Relaxed structures: IrSn2

The crystal structure of IrSn2 was changed from Fm-3m to Pnnm or I4/mcm. The composition was held, and the atoms and the lattice relaxed within each structure's symmetry.

IrSn2 (Fm-3m), relaxed in optB86b-vdW (VASP):
{"group": "Fm-3m", "cell": {"a": 6.396}, "sites": [["Ir", "4a", 0, 0, 0], ["Sn", "8c", 0.25, 0.25, 0.25]]}

IrSn2 (P42/mnm), unstable to distortion according to a learned potential, relaxed in r2SCAN (our DFT code):
{"group": "P4_2/mnm", "cell": {"a": 6.241, "c": 3.816}, "sites": [["Ir", "2a", 0, 0, 0], ["Sn", "4f", 0.205, 0.795, 0.5]]}

IrSn2 (P42/mnm), unstable to distortion according to a learned potential, relaxed in PBEsol (our DFT code):
{"group": "P4_2/mnm", "cell": {"a": 6.236, "c": 3.772}, "sites": [["Ir", "2a", 0, 0, 0], ["Sn", "4f", 0.206, 0.794, 0.5]]}

IrSn2 (P42/mnm), unstable to distortion according to a learned potential, relaxed in optB86b-vdW (VASP):
{"group": "P4_2/mnm", "cell": {"a": 6.26, "c": 3.828}, "sites": [["Ir", "2a", 0, 0, 0], ["Sn", "4f", 0.2051, 0.7949, 0.5]]}

IrSn2 (P42/mnm), unstable to distortion according to a learned potential, relaxed in HSE06 (our DFT code):
{"group": "P4_2/mnm", "cell": {"a": 6.267, "c": 3.742}, "sites": [["Ir", "2a", 0, 0, 0], ["Sn", "4f", 0.2072, 0.7928, 0.5]]}

IrSn2 (P42/mnm), unstable to distortion according to a learned potential, relaxed in HSE12 (our DFT code):
{"group": "P4_2/mnm", "cell": {"a": 6.26, "c": 3.729}, "sites": [["Ir", "2a", 0, 0, 0], ["Sn", "4f", 0.2075, 0.7925, 0.5]]}

IrSn2 (I4/mcm), unstable to distortion according to a learned potential, relaxed in optB86b-vdW (VASP):
{"group": "I4/mcm", "cell": {"a": 6.474, "c": 5.742}, "sites": [["Ir", "4a", 0, 0, 0.25], ["Sn", "8h", 0.1596, 0.3404, 0.5]]}

IrSn2 (I4/mcm), unstable to distortion according to a learned potential, relaxed in HSE06 (our DFT code):
{"group": "I4/mcm", "cell": {"a": 6.422, "c": 5.694}, "sites": [["Ir", "4a", 0, 0, 0.25], ["Sn", "8h", 0.1598, 0.3402, 0.5]]}

IrSn2 (I4/mcm), unstable to distortion according to a learned potential, relaxed in HSE12 (our DFT code):
{"group": "I4/mcm", "cell": {"a": 6.408, "c": 5.681}, "sites": [["Ir", "4a", 0, 0, 0.25], ["Sn", "8h", 0.1597, 0.3403, 0.5]]}
